Relaxed structures: Pb5S2Se3

Films of Pb5S2Se3 were cut with (001), (010) or (100) faces. Each has the bulk's composition, and bare surfaces. Indices refer to the conventional cell of the ordered crystal (Immm). On the cubic axes of the simpler crystal in which S and Se aren't told apart, (001) is of the type {110}, (010) is of the type {100} and (100) is of the type {110}. The in-plane lattice was held at the bulk's, and all atoms relaxed.

Pb5S2Se3 (Immm), relaxed in PBEsol:
{"group": "Immm", "cell": {"a": 4.255, "b": 6.032, "c": 21.297}, "sites": [["Pb", "2c", 0, 0, 0.5], ["Pb", "4i", 0, 0, 0.1031], ["Pb", "4i", 0, 0, 0.2959], ["S", "4j", 0, 0.5, 0.2998], ["Se", "2b", 0, 0.5, 0.5], ["Se", "4j", 0, 0.5, 0.1021]]}

Pb5S2Se3 (Immm), relaxed in r2SCAN+SOC:
{"group": "Immm", "cell": {"a": 4.299, "b": 6.092, "c": 21.514}, "sites": [["Pb", "2c", 0, 0, 0.5], ["Pb", "4i", 0, 0, 0.1031], ["Pb", "4i", 0, 0, 0.2959], ["S", "4j", 0, 0.5, 0.2997], ["Se", "2b", 0, 0.5, 0.5], ["Se", "4j", 0, 0.5, 0.1021]]}

The (001) surface of Pb5S2Se3 (Immm), 10.6 Å film, relaxed in HSE06:
10
Lattice="6.0994 0 0 0 4.3022 0 0 0 21.6941" pbc="T T F"
Pb 0 0 6.605
S 3.05 0 6.654
Se 0 2.151 8.54
Pb 3.05 2.151 8.486
Pb 0 0 10.847
Se 3.05 0 10.847
Se 0 2.151 13.154
Pb 3.05 2.151 13.208
S 3.05 0 15.04
Pb 0 0 15.089

The (001) surface of Pb5S2Se3 (Immm), 10.6 Å film, relaxed in PBEsol:
10
Lattice="6.0316 0 0 0 4.2548 0 0 0 21.6941" pbc="T T F"
Pb 0 0 6.637
S 3.016 0 6.717
Pb 3.016 2.127 8.547
Se 0 2.127 8.586
Pb 0 0 10.847
Se 3.016 0 10.847
Se 0 2.127 13.108
Pb 3.016 2.127 13.147
S 3.016 0 14.977
Pb 0 0 15.057

The (001) surface of Pb5S2Se3 (Immm), 10.6 Å film, relaxed in r2SCAN:
10
Lattice="6.105 0 0 0 4.3072 0 0 0 21.6941" pbc="T T F"
Pb 0 0 6.595
S 3.053 0 6.652
Se 0 2.154 8.537
Pb 3.053 2.154 8.489
Pb 0 0 10.847
Se 3.053 0 10.847
Se 0 2.154 13.157
Pb 3.053 2.154 13.205
S 3.053 0 15.043
Pb 0 0 15.099

The (001) surface of Pb5S2Se3 (Immm), 10.6 Å film, relaxed in r2SCAN+SOC:
10
Lattice="6.0919 0 0 0 4.2987 0 0 0 21.6941" pbc="T T F"
Pb 0 0 6.601
S 3.046 0 6.704
Se 0 2.149 8.539
Pb 3.046 2.149 8.515
Pb 0 0 10.847
Se 3.046 0 10.847
Se 0 2.149 13.155
Pb 3.046 2.149 13.179
S 3.046 0 14.99
Pb 0 0 15.093

The (010) surface of Pb5S2Se3 (Immm), 12.1 Å film, relaxed in HSE06:
40
Lattice="21.5371 0 0 0 4.3022 0 0 0 22.0473" pbc="T T F"
Se 2.203 0 6.371
Se 19.334 0 6.371
Pb 0 2.151 6.409
Se 10.769 0 6.546
Pb 4.397 2.151 6.475
Pb 17.141 2.151 6.475
Pb 8.563 2.151 6.582
Pb 12.974 2.151 6.582
S 6.489 0 6.673
S 15.048 0 6.673
Pb 2.212 0 9.231
Pb 19.325 0 9.231
Se 0 2.151 9.244
S 4.284 2.151 9.17
S 17.253 2.151 9.17
Pb 6.36 0 9.364
Pb 10.769 0 9.404
Pb 15.177 0 9.364
Se 8.568 2.151 9.415
Se 12.969 2.151 9.415
Se 2.201 0 12.632
Se 19.336 0 12.632
Pb 0 2.151 12.644
Pb 4.408 2.151 12.683
Pb 17.129 2.151 12.683
Se 10.769 0 12.803
Pb 8.557 2.151 12.816
Pb 12.981 2.151 12.816
S 6.484 0 12.877
S 15.053 0 12.877
S 4.28 2.151 15.375
S 17.257 2.151 15.375
Pb 2.206 0 15.466
Pb 19.331 0 15.466
Se 0 2.151 15.502
Pb 6.372 0 15.573
Pb 10.769 0 15.638
Pb 15.165 0 15.573
Se 8.566 2.151 15.676
Se 12.971 2.151 15.676

The (010) surface of Pb5S2Se3 (Immm), 12.1 Å film, relaxed in PBEsol:
40
Lattice="21.2966 0 0 0 4.2548 0 0 0 22.0473" pbc="T T F"
Se 2.181 0 6.426
Se 19.116 0 6.426
Pb 0 2.127 6.508
Se 10.648 0 6.577
Pb 4.354 2.127 6.607
Pb 16.943 2.127 6.607
S 6.414 0 6.728
S 14.883 0 6.728
Pb 8.462 2.127 6.664
Pb 12.835 2.127 6.664
Pb 2.185 0 9.317
Pb 19.112 0 9.317
S 4.238 2.127 9.338
S 17.059 2.127 9.338
Se 0 2.127 9.364
Pb 6.297 0 9.468
Pb 10.648 0 9.462
Pb 15 0 9.468
Se 8.475 2.127 9.519
Se 12.821 2.127 9.519
Se 2.173 0 12.528
Se 19.123 0 12.528
Pb 0 2.127 12.585
Pb 4.351 2.127 12.58
Pb 16.945 2.127 12.58
S 6.41 0 12.709
Se 10.648 0 12.683
S 14.886 0 12.709
Pb 8.464 2.127 12.731
Pb 12.833 2.127 12.731
S 4.235 2.127 15.319
S 17.062 2.127 15.319
Pb 2.186 0 15.383
Pb 6.295 0 15.441
Pb 15.002 0 15.441
Pb 19.11 0 15.383
Pb 10.648 0 15.54
Se 0 2.127 15.47
Se 8.468 2.127 15.622
Se 12.829 2.127 15.622

The (010) surface of Pb5S2Se3 (Immm), 12.1 Å film, relaxed in r2SCAN:
40
Lattice="21.5568 0 0 0 4.3072 0 0 0 22.0473" pbc="T T F"
Se 2.205 0 6.387
Se 19.352 0 6.387
Pb 0 2.154 6.417
Se 10.778 0 6.549
Pb 4.401 2.154 6.483
Pb 17.156 2.154 6.483
Pb 8.567 2.154 6.579
Pb 12.989 2.154 6.579
S 6.492 0 6.692
S 15.064 0 6.692
S 4.288 2.154 9.193
S 17.269 2.154 9.193
Pb 2.214 0 9.26
Pb 19.343 0 9.26
Se 0 2.154 9.263
Pb 6.366 0 9.399
Pb 10.778 0 9.418
Pb 15.191 0 9.399
Se 8.575 2.154 9.423
Se 12.981 2.154 9.423
Se 2.203 0 12.624
Se 19.354 0 12.624
Pb 0 2.154 12.629
Pb 4.413 2.154 12.648
Pb 17.144 2.154 12.648
Se 10.778 0 12.785
Pb 8.565 2.154 12.787
Pb 12.992 2.154 12.787
S 6.491 0 12.854
S 15.066 0 12.854
S 4.286 2.154 15.356
S 17.271 2.154 15.356
Pb 2.211 0 15.468
Pb 19.346 0 15.468
Se 0 2.154 15.499
Pb 6.377 0 15.564
Pb 10.778 0 15.631
Pb 15.179 0 15.564
Se 8.573 2.154 15.66
Se 12.983 2.154 15.66

The (010) surface of Pb5S2Se3 (Immm), 12.1 Å film, relaxed in r2SCAN+SOC:
40
Lattice="21.5143 0 0 0 4.2987 0 0 0 22.0473" pbc="T T F"
Se 2.202 0 6.383
Se 19.312 0 6.383
Pb 0 2.149 6.403
Pb 4.396 2.149 6.456
Pb 17.118 2.149 6.456
Se 10.757 0 6.569
Pb 8.552 2.149 6.587
Pb 12.962 2.149 6.587
S 6.479 0 6.713
S 15.035 0 6.713
S 4.277 2.149 9.141
S 17.237 2.149 9.141
Pb 2.209 0 9.231
Pb 19.305 0 9.231
Se 0 2.149 9.229
Pb 6.345 0 9.394
Pb 10.757 0 9.416
Pb 15.17 0 9.394
Se 8.554 2.149 9.41
Se 12.96 2.149 9.41
Se 2.203 0 12.637
Se 19.311 0 12.637
Pb 0 2.149 12.631
Pb 4.412 2.149 12.654
Pb 17.102 2.149 12.654
Se 10.757 0 12.819
Pb 8.548 2.149 12.816
Pb 12.966 2.149 12.816
S 6.48 0 12.906
S 15.034 0 12.906
S 4.278 2.149 15.334
S 17.236 2.149 15.334
Pb 2.205 0 15.46
Pb 19.31 0 15.46
Se 0 2.149 15.478
Pb 6.361 0 15.591
Pb 10.757 0 15.645
Pb 15.153 0 15.591
Se 8.555 2.149 15.664
Se 12.959 2.149 15.664

The (100) surface of Pb5S2Se3 (Immm), 8.5 Å film, relaxed in HSE06:
40
Lattice="21.5371 0 0 0 6.0994 0 0 0 19.3823" pbc="T T F"
Se 0 0 6.43
Se 8.56 0 6.448
Se 12.978 0 6.448
Pb 0 3.05 6.469
Pb 4.367 3.05 6.52
Pb 8.55 3.05 6.534
Pb 12.987 3.05 6.534
Pb 17.17 3.05 6.52
S 4.324 0 6.605
S 17.214 0 6.605
Pb 2.181 0 8.319
Pb 10.769 0 8.298
Pb 19.356 0 8.319
Se 2.167 3.05 8.34
S 6.434 3.05 8.283
S 15.103 3.05 8.283
Se 19.37 3.05 8.34
Pb 6.406 0 8.353
Pb 15.131 0 8.353
Se 10.769 3.05 8.363
Se 0 0 11.019
Se 8.601 0 11.042
Se 12.936 0 11.042
Pb 4.363 3.05 11.029
Pb 17.174 3.05 11.029
S 4.335 0 11.099
S 17.202 0 11.099
Pb 0 3.05 11.084
Pb 8.588 3.05 11.063
Pb 12.95 3.05 11.063
Pb 2.219 0 12.848
Pb 19.318 0 12.848
S 6.445 3.05 12.778
S 15.092 3.05 12.778
Pb 6.401 0 12.862
Pb 10.769 0 12.913
Pb 15.136 0 12.862
Se 2.209 3.05 12.935
Se 19.328 3.05 12.935
Se 10.769 3.05 12.953

The (100) surface of Pb5S2Se3 (Immm), 8.5 Å film, relaxed in PBEsol:
40
Lattice="21.2966 0 0 0 6.0316 0 0 0 19.3823" pbc="T T F"
Se 0 0 6.459
Se 8.46 0 6.478
Se 12.837 0 6.478
S 4.275 0 6.623
S 17.022 0 6.623
Pb 0 3.016 6.573
Pb 4.323 3.016 6.632
Pb 8.447 3.016 6.636
Pb 12.85 3.016 6.636
Pb 16.973 3.016 6.632
Pb 10.648 0 8.345
Pb 2.16 0 8.372
Pb 6.331 0 8.414
Pb 14.966 0 8.414
Pb 19.137 0 8.372
S 6.368 3.016 8.435
S 14.929 3.016 8.435
Se 2.141 3.016 8.47
Se 10.648 3.016 8.474
Se 19.155 3.016 8.47
Se 0 0 10.908
S 4.28 0 10.947
Se 8.507 0 10.912
Se 12.79 0 10.912
S 17.016 0 10.947
Pb 0 3.016 11.037
Pb 4.318 3.016 10.968
Pb 8.489 3.016 11.011
Pb 12.808 3.016 11.011
Pb 16.979 3.016 10.968
Pb 2.202 0 12.746
Pb 6.325 0 12.75
Pb 14.972 0 12.75
Pb 19.095 0 12.746
Pb 10.648 0 12.809
S 6.373 3.016 12.759
S 14.923 3.016 12.759
Se 2.188 3.016 12.905
Se 10.648 3.016 12.923
Se 19.108 3.016 12.905

The (100) surface of Pb5S2Se3 (Immm), 8.5 Å film, relaxed in r2SCAN:
40
Lattice="21.5568 0 0 0 6.105 0 0 0 19.3823" pbc="T T F"
Se 0 0 6.445
Se 8.566 0 6.468
Se 12.99 0 6.468
Pb 0 3.053 6.467
Pb 4.378 3.053 6.522
Pb 8.555 3.053 6.534
Pb 13.002 3.053 6.534
Pb 17.179 3.053 6.522
S 4.329 0 6.615
S 17.228 0 6.615
Pb 2.185 0 8.341
Pb 10.778 0 8.323
Pb 19.371 0 8.341
Se 2.172 3.053 8.344
S 6.444 3.053 8.304
S 15.113 3.053 8.304
Se 19.385 3.053 8.344
Pb 6.409 0 8.38
Pb 15.148 0 8.38
Se 10.778 3.053 8.364
Se 0 0 11.019
Se 8.606 0 11.039
Se 12.95 0 11.039
Pb 4.369 3.053 11.002
Pb 8.593 3.053 11.042
Pb 12.964 3.053 11.042
Pb 17.188 3.053 11.002
S 4.335 0 11.078
S 17.222 0 11.078
Pb 0 3.053 11.06
Pb 2.224 0 12.849
Pb 19.333 0 12.849
S 6.45 3.053 12.767
S 15.107 3.053 12.767
Pb 6.401 0 12.86
Pb 10.778 0 12.915
Pb 15.156 0 12.86
Se 2.212 3.053 12.914
Se 10.778 3.053 12.937
Se 19.345 3.053 12.914

The (100) surface of Pb5S2Se3 (Immm), 8.5 Å film, relaxed in r2SCAN+SOC:
40
Lattice="21.5143 0 0 0 6.0919 0 0 0 19.3823" pbc="T T F"
Se 0 0 6.447
Se 8.544 0 6.46
Se 12.97 0 6.46
Pb 0 3.046 6.465
Pb 4.364 3.046 6.517
Pb 8.535 3.046 6.529
Pb 12.979 3.046 6.529
Pb 17.15 3.046 6.517
S 4.32 0 6.618
S 17.195 0 6.618
Pb 2.18 0 8.337
Pb 10.757 0 8.303
Pb 19.335 0 8.337
Se 2.168 3.046 8.338
S 6.425 3.046 8.292
S 15.089 3.046 8.292
Se 19.346 3.046 8.338
Pb 6.396 0 8.371
Pb 15.119 0 8.371
Se 10.757 3.046 8.354
Se 0 0 11.029
Se 8.589 0 11.045
Se 12.925 0 11.045
Pb 4.362 3.046 11.011
Pb 8.577 3.046 11.046
Pb 12.937 3.046 11.046
Pb 17.153 3.046 11.011
S 4.332 0 11.09
S 17.182 0 11.09
Pb 0 3.046 11.08
S 6.437 3.046 12.765
S 15.077 3.046 12.765
Pb 2.222 0 12.853
Pb 6.393 0 12.865
Pb 10.757 0 12.917
Pb 15.121 0 12.865
Pb 19.292 0 12.853
Se 2.213 3.046 12.923
Se 10.757 3.046 12.935
Se 19.301 3.046 12.923
